Relaxed structures: Pb3ZrTi2O9

Biaxial strain was applied to Pb3ZrTi2O9 in the (100) plane. Positive strain is tensile. Indices refer to the conventional cell of the ordered crystal (Pmm2). On the tetragonal axes of the simpler crystal in which Ti and Zr aren't told apart, (100) is of the type {100}. The atoms and the rest of the lattice relaxed, so that the only stress is the imposed one.

Pb3ZrTi2O9 (Pmm2), -1.5% biaxial strain in the (100) plane, relaxed in LDA (VASP):
{"group": "Pmm2", "cell": {"a": 3.984, "b": 11.541, "c": 4.126}, "sites": [["O", "1a", 0, 0, 0.482], ["O", "1c", 0.5, 0, 0.0373], ["O", "1d", 0.5, 0.5, 0.4854], ["O", "2g", 0, 0.3377, 0.505], ["O", "2h", 0.5, 0.1774, 0.4888], ["O", "2h", 0.5, 0.3376, 0.0077], ["Pb", "1b", 0, 0.5, 0.1146], ["Pb", "2g", 0, 0.176, 0.115], ["Ti", "2h", 0.5, 0.3381, 0.5773], ["Zr", "1c", 0.5, 0, 0.5635]]}

Pb3ZrTi2O9 (Pmm2), +1.5% biaxial strain in the (100) plane, relaxed in LDA (VASP):
{"group": "Pmm2", "cell": {"a": 3.893, "b": 11.892, "c": 4.252}, "sites": [["O", "1a", 0, 0, 0.4646], ["O", "1c", 0.5, 0, 0.0313], ["O", "1d", 0.5, 0.5, 0.4908], ["O", "2g", 0, 0.3376, 0.4932], ["O", "2h", 0.5, 0.1769, 0.4945], ["O", "2h", 0.5, 0.3372, 0.9955], ["Pb", "1b", 0, 0.5, 0.1286], ["Pb", "2g", 0, 0.1754, 0.1277], ["Ti", "2h", 0.5, 0.3378, 0.5812], ["Zr", "1c", 0.5, 0, 0.5712]]}

Pb3ZrTi2O9 (Pmm2), +3% biaxial strain in the (100) plane, relaxed in LDA (VASP):
{"group": "Pmm2", "cell": {"a": 3.85, "b": 12.068, "c": 4.315}, "sites": [["O", "1a", 0, 0, 0.4576], ["O", "1c", 0.5, 0, 0.0275], ["O", "1d", 0.5, 0.5, 0.4929], ["O", "2g", 0, 0.3375, 0.4875], ["O", "2h", 0.5, 0.1765, 0.4967], ["O", "2h", 0.5, 0.337, 0.9894], ["Pb", "1b", 0, 0.5, 0.1356], ["Pb", "2g", 0, 0.175, 0.1341], ["Ti", "2h", 0.5, 0.3377, 0.5831], ["Zr", "1c", 0.5, 0, 0.5755]]}

Pb3ZrTi2O9 (Pmm2), +3% biaxial strain in the (100) plane, other dimensions held, relaxed in LDA (VASP):
{"group": "Pmm2", "cell": {"a": 3.938, "b": 12.068, "c": 4.315}, "sites": [["O", "1a", 0, 0, 0.4678], ["O", "1c", 0.5, 0, 0.0249], ["O", "1d", 0.5, 0.5, 0.4888], ["O", "2g", 0, 0.3376, 0.4896], ["O", "2h", 0.5, 0.1769, 0.4925], ["O", "2h", 0.5, 0.337, 0.9859], ["Pb", "1b", 0, 0.5, 0.1411], ["Pb", "2g", 0, 0.1754, 0.1391], ["Ti", "2h", 0.5, 0.3377, 0.5811], ["Zr", "1c", 0.5, 0, 0.5714]]}
